HfZr3Cl8 (R3m)

This crystal was built from ZrCl2 (R3m) by replacing 25% of the Zr by Hf in an ordered pattern.

Method
HSE06+D3: hybrid DFT (VASP), gave the structure
r2SCAN+D3(BJ): meta-GGA DFT (our DFT code), relaxed for itself
PET-OMat-S+D3(BJ): machine-learned potential, relaxed for itself

Computing times, on virtual CPUs of a shared AMD EPYC server
Method | k-points | One run
HSE06+D3 (VASP) | 2×2×2 | not given
r2SCAN+D3(BJ) (our DFT code) | 5×5×5 | 74 s on 1 CPU
r2SCAN+rVV10 (VASP) | 5×5×5 | not given
PET-OMat-S+D3(BJ) | n/a | under 1 s on 1 CPU
One run is the wall time to compute the 12-atom cell from scratch, at fixed geometry with those k-points, plus any analysis of its bands, orbitals and charges, which differs between methods. Semilocal runs correct the energies, forces and stresses of HSE06+D3 (VASP) for a coarse k-mesh, and a single run's time leaves them out.

HSE06+D3 (VASP): In tests on layered crystals, this functional mostly had a layer's own lattice within 1%, but put the layers 2 to 3% too far apart. The HSE06+D3 k-mesh is coarse, which can put its gap about 0.1 eV off.

Properties
Band gap (eV): HSE06+D3 gives 1.43, r2SCAN+D3(BJ) gives 1.03
Formation energy (eV/atom): r2SCAN+D3(BJ) gives −1.985, PET-OMat-S+D3(BJ) gives −1.929
Volume per atom (Å³): HSE06+D3 gives 21.47, r2SCAN+D3(BJ) gives 21.25, PET-OMat-S+D3(BJ) gives 20.90
Bulk modulus (GPa): PET-OMat-S+D3(BJ) gives 42
Harmonic-mean electron mass (m_e): r2SCAN+D3(BJ) gives 0.735
Harmonic-mean hole mass (m_e): r2SCAN+D3(BJ) gives 0.64

In HSE06+D3 the gap is indirect.

Stability
At 0 K, HSE06+D3 finds no imaginary vibration at the zone centre.

Structure
The crystal is trigonal (R3m). Its primitive cell in POSCAR format:
HfZr3Cl8
1.0
-3.3562 -5.8131 0
-3.3562 5.8131 0
3.3562 1.9377 -6.6017
Cl Hf Zr
8 1 3
Direct
0.4938 0.2469 0.7407
0.4999 0.75 0.7434
0.9935 0.2435 0.7434
0.9935 0.75 0.7434
0.336 0.9212 0.2571
0.336 0.4148 0.2571
0.8423 0.9212 0.2571
0.8401 0.4201 0.2602
0.0002 0.0001 0.0003
0.9984 0.4992 0.0003
0.5011 0.0019 0.0003
0.5011 0.4992 0.0003